Relaxed structures: Ni6Si2Ge

Hydrostatic pressure was applied to Ni6Si2Ge. The atoms and the lattice relaxed at each pressure.

Ni6Si2Ge (P-6), relaxed in PBEsol (doubtful: the k-mesh, or the interpolation on it, may be too coarse):
{"group": "P-6", "cell": {"a": 6.369, "c": 2.819}, "sites": [["Ge", "1a", 0, 0, 0], ["Ni", "3j", 0.3864, 0.0506, 0], ["Ni", "3k", 0.0477, 0.7037, 0.5], ["Si", "1c", "1/3", "2/3", 0], ["Si", "1f", "2/3", "1/3", 0.5]]}

Ni6Si2Ge (P-6), at 5 GPa, relaxed in PBEsol (doubtful: the k-mesh, or the interpolation on it, may be too coarse):
{"group": "P-6", "cell": {"a": 6.37, "c": 2.748}, "sites": [["Ge", "1a", 0, 0, 0], ["Ni", "3j", 0.3836, 0.0479, 0], ["Ni", "3k", 0.0456, 0.7026, 0.5], ["Si", "1c", "1/3", "2/3", 0], ["Si", "1f", "2/3", "1/3", 0.5]]}

Ni6Si2Ge (P-6), at 10 GPa, relaxed in PBEsol (doubtful: the k-mesh, or the interpolation on it, may be too coarse):
{"group": "P-6", "cell": {"a": 6.372, "c": 2.684}, "sites": [["Ge", "1a", 0, 0, 0], ["Ni", "3j", 0.3811, 0.0456, 0], ["Ni", "3k", 0.044, 0.7015, 0.5], ["Si", "1c", "1/3", "2/3", 0], ["Si", "1f", "2/3", "1/3", 0.5]]}

Ni6Si2Ge (P-6), at 15 GPa, relaxed in PBEsol (doubtful: the k-mesh, or the interpolation on it, may be too coarse):
{"group": "P-6", "cell": {"a": 6.358, "c": 2.643}, "sites": [["Ge", "1a", 0, 0, 0], ["Ni", "3j", 0.3796, 0.0443, 0], ["Ni", "3k", 0.0429, 0.7009, 0.5], ["Si", "1c", "1/3", "2/3", 0], ["Si", "1f", "2/3", "1/3", 0.5]]}

Ni6Si2Ge (P-6), at 20 GPa, relaxed in PBEsol (doubtful: the k-mesh, or the interpolation on it, may be too coarse):
{"group": "P-6", "cell": {"a": 6.335, "c": 2.616}, "sites": [["Ge", "1a", 0, 0, 0], ["Ni", "3j", 0.379, 0.0437, 0], ["Ni", "3k", 0.0425, 0.7007, 0.5], ["Si", "1c", "1/3", "2/3", 0], ["Si", "1f", "2/3", "1/3", 0.5]]}
